Relaxed structures: Mg3ZnO4

Biaxial strain was applied to Mg3ZnO4 in the (001) plane. Positive strain is tensile. The atoms and the rest of the lattice relaxed, so that the only stress is the imposed one.

Mg3ZnO4 (Pm-3m), relaxed in N12 (VASP):
{"group": "Pm-3m", "cell": {"a": 4.194}, "sites": [["Mg", "3c", 0, 0.5, 0.5], ["O", "1b", 0.5, 0.5, 0.5], ["O", "3d", 0, 0, 0.5], ["Zn", "1a", 0, 0, 0]]}

Mg3ZnO4 (Pm-3m), relaxed in revTPSS (VASP):
{"group": "Pm-3m", "cell": {"a": 4.242}, "sites": [["Mg", "3c", 0, 0.5, 0.5], ["O", "1b", 0.5, 0.5, 0.5], ["O", "3d", 0, 0, 0.5], ["Zn", "1a", 0, 0, 0]]}

Mg3ZnO4 (Pm-3m), -1% biaxial strain in the (001) plane, relaxed in r2SCAN (VASP):
{"group": "P4/mmm", "cell": {"a": 4.176, "c": 4.251}, "sites": [["Mg", "1c", 0.5, 0.5, 0], ["Mg", "2e", 0, 0.5, 0.5], ["O", "1b", 0, 0, 0.5], ["O", "1d", 0.5, 0.5, 0.5], ["O", "2f", 0, 0.5, 0], ["Zn", "1a", 0, 0, 0]]}

Mg3ZnO4 (Pm-3m), -1% biaxial strain in the (001) plane, relaxed in N12 (VASP):
{"group": "P4/mmm", "cell": {"a": 4.152, "c": 4.228}, "sites": [["Mg", "1c", 0.5, 0.5, 0], ["Mg", "2e", 0, 0.5, 0.5], ["O", "1b", 0, 0, 0.5], ["O", "1d", 0.5, 0.5, 0.5], ["O", "2f", 0, 0.5, 0], ["Zn", "1a", 0, 0, 0]]}

Mg3ZnO4 (Pm-3m), -1% biaxial strain in the (001) plane, relaxed in revTPSS (VASP):
{"group": "P4/mmm", "cell": {"a": 4.199, "c": 4.273}, "sites": [["Mg", "1c", 0.5, 0.5, 0], ["Mg", "2e", 0, 0.5, 0.5], ["O", "1b", 0, 0, 0.5], ["O", "1d", 0.5, 0.5, 0.5], ["O", "2f", 0, 0.5, 0], ["Zn", "1a", 0, 0, 0]]}

Mg3ZnO4 (Pm-3m), -1% biaxial strain in the (001) plane, relaxed in LDA (SIESTA):
{"group": "P4/mmm", "cell": {"a": 4.151, "c": 4.218}, "sites": [["Mg", "1c", 0.5, 0.5, 0], ["Mg", "2e", 0, 0.5, 0.5], ["O", "1b", 0, 0, 0.5], ["O", "1d", 0.5, 0.5, 0.5], ["O", "2f", 0, 0.5, 0], ["Zn", "1a", 0, 0, 0]]}

Mg3ZnO4 (Pm-3m), +1% biaxial strain in the (001) plane, relaxed in r2SCAN (VASP):
{"group": "P4/mmm", "cell": {"a": 4.261, "c": 4.188}, "sites": [["Mg", "1c", 0.5, 0.5, 0], ["Mg", "2e", 0, 0.5, 0.5], ["O", "1b", 0, 0, 0.5], ["O", "1d", 0.5, 0.5, 0.5], ["O", "2f", 0, 0.5, 0], ["Zn", "1a", 0, 0, 0]]}

Mg3ZnO4 (Pm-3m), +1% biaxial strain in the (001) plane, relaxed in PBEsol (VASP):
{"group": "P4/mmm", "cell": {"a": 4.27, "c": 4.197}, "sites": [["Mg", "1c", 0.5, 0.5, 0], ["Mg", "2e", 0, 0.5, 0.5], ["O", "1b", 0, 0, 0.5], ["O", "1d", 0.5, 0.5, 0.5], ["O", "2f", 0, 0.5, 0], ["Zn", "1a", 0, 0, 0]]}

Mg3ZnO4 (Pm-3m), +1% biaxial strain in the (001) plane, relaxed in N12 (VASP):
{"group": "P4/mmm", "cell": {"a": 4.235, "c": 4.161}, "sites": [["Mg", "1c", 0.5, 0.5, 0], ["Mg", "2e", 0, 0.5, 0.5], ["O", "1b", 0, 0, 0.5], ["O", "1d", 0.5, 0.5, 0.5], ["O", "2f", 0, 0.5, 0], ["Zn", "1a", 0, 0, 0]]}

Mg3ZnO4 (Pm-3m), +1% biaxial strain in the (001) plane, relaxed in revTPSS (VASP):
{"group": "P4/mmm", "cell": {"a": 4.284, "c": 4.213}, "sites": [["Mg", "1c", 0.5, 0.5, 0], ["Mg", "2e", 0, 0.5, 0.5], ["O", "1b", 0, 0, 0.5], ["O", "1d", 0.5, 0.5, 0.5], ["O", "2f", 0, 0.5, 0], ["Zn", "1a", 0, 0, 0]]}

Mg3ZnO4 (Pm-3m), +1% biaxial strain in the (001) plane, relaxed in LDA (SIESTA):
{"group": "P4/mmm", "cell": {"a": 4.234, "c": 4.166}, "sites": [["Mg", "1c", 0.5, 0.5, 0], ["Mg", "2e", 0, 0.5, 0.5], ["O", "1b", 0, 0, 0.5], ["O", "1d", 0.5, 0.5, 0.5], ["O", "2f", 0, 0.5, 0], ["Zn", "1a", 0, 0, 0]]}

Mg3ZnO4 (Pm-3m), +2% biaxial strain in the (001) plane, relaxed in r2SCAN (VASP):
{"group": "P4/mmm", "cell": {"a": 4.303, "c": 4.159}, "sites": [["Mg", "1c", 0.5, 0.5, 0], ["Mg", "2e", 0, 0.5, 0.5], ["O", "1b", 0, 0, 0.5], ["O", "1d", 0.5, 0.5, 0.5], ["O", "2f", 0, 0.5, 0], ["Zn", "1a", 0, 0, 0]]}

Mg3ZnO4 (Pm-3m), +2% biaxial strain in the (001) plane, relaxed in PBEsol (VASP):
{"group": "P4/mmm", "cell": {"a": 4.313, "c": 4.169}, "sites": [["Mg", "1c", 0.5, 0.5, 0], ["Mg", "2e", 0, 0.5, 0.5], ["O", "1b", 0, 0, 0.5], ["O", "1d", 0.5, 0.5, 0.5], ["O", "2f", 0, 0.5, 0], ["Zn", "1a", 0, 0, 0]]}

Mg3ZnO4 (Pm-3m), +2% biaxial strain in the (001) plane, relaxed in N12 (VASP):
{"group": "P4/mmm", "cell": {"a": 4.277, "c": 4.131}, "sites": [["Mg", "1c", 0.5, 0.5, 0], ["Mg", "2e", 0, 0.5, 0.5], ["O", "1b", 0, 0, 0.5], ["O", "1d", 0.5, 0.5, 0.5], ["O", "2f", 0, 0.5, 0], ["Zn", "1a", 0, 0, 0]]}

Mg3ZnO4 (Pm-3m), +2% biaxial strain in the (001) plane, relaxed in revTPSS (VASP):
{"group": "P4/mmm", "cell": {"a": 4.327, "c": 4.185}, "sites": [["Mg", "1c", 0.5, 0.5, 0], ["Mg", "2e", 0, 0.5, 0.5], ["O", "1b", 0, 0, 0.5], ["O", "1d", 0.5, 0.5, 0.5], ["O", "2f", 0, 0.5, 0], ["Zn", "1a", 0, 0, 0]]}

Mg3ZnO4 (Pm-3m), +2% biaxial strain in the (001) plane, relaxed in LDA (SIESTA):
{"group": "P4/mmm", "cell": {"a": 4.276, "c": 4.141}, "sites": [["Mg", "1c", 0.5, 0.5, 0], ["Mg", "2e", 0, 0.5, 0.5], ["O", "1b", 0, 0, 0.5], ["O", "1d", 0.5, 0.5, 0.5], ["O", "2f", 0, 0.5, 0], ["Zn", "1a", 0, 0, 0]]}

Mg3ZnO4 (Pm-3m), +2% biaxial strain in the (001) plane, other dimensions held, relaxed in r2SCAN (VASP):
{"group": "P4/mmm", "cell": {"a": 4.303, "c": 4.218}, "sites": [["Mg", "1c", 0.5, 0.5, 0], ["Mg", "2e", 0, 0.5, 0.5], ["O", "1b", 0, 0, 0.5], ["O", "1d", 0.5, 0.5, 0.5], ["O", "2f", 0, 0.5, 0], ["Zn", "1a", 0, 0, 0]]}

Mg3ZnO4 (Pm-3m), +2% biaxial strain in the (001) plane, other dimensions held, relaxed in PBEsol (VASP):
{"group": "P4/mmm", "cell": {"a": 4.313, "c": 4.228}, "sites": [["Mg", "1c", 0.5, 0.5, 0], ["Mg", "2e", 0, 0.5, 0.5], ["O", "1b", 0, 0, 0.5], ["O", "1d", 0.5, 0.5, 0.5], ["O", "2f", 0, 0.5, 0], ["Zn", "1a", 0, 0, 0]]}

Mg3ZnO4 (Pm-3m), +2% biaxial strain in the (001) plane, other dimensions held, relaxed in N12 (VASP):
{"group": "P4/mmm", "cell": {"a": 4.277, "c": 4.194}, "sites": [["Mg", "1c", 0.5, 0.5, 0], ["Mg", "2e", 0, 0.5, 0.5], ["O", "1b", 0, 0, 0.5], ["O", "1d", 0.5, 0.5, 0.5], ["O", "2f", 0, 0.5, 0], ["Zn", "1a", 0, 0, 0]]}

Mg3ZnO4 (Pm-3m), +2% biaxial strain in the (001) plane, other dimensions held, relaxed in revTPSS (VASP):
{"group": "P4/mmm", "cell": {"a": 4.327, "c": 4.242}, "sites": [["Mg", "1c", 0.5, 0.5, 0], ["Mg", "2e", 0, 0.5, 0.5], ["O", "1b", 0, 0, 0.5], ["O", "1d", 0.5, 0.5, 0.5], ["O", "2f", 0, 0.5, 0], ["Zn", "1a", 0, 0, 0]]}

Mg3ZnO4 (Pm-3m), +2% biaxial strain in the (001) plane, other dimensions held, relaxed in LDA (SIESTA):
{"group": "P4/mmm", "cell": {"a": 4.276, "c": 4.193}, "sites": [["Mg", "1c", 0.5, 0.5, 0], ["Mg", "2e", 0, 0.5, 0.5], ["O", "1b", 0, 0, 0.5], ["O", "1d", 0.5, 0.5, 0.5], ["O", "2f", 0, 0.5, 0], ["Zn", "1a", 0, 0, 0]]}
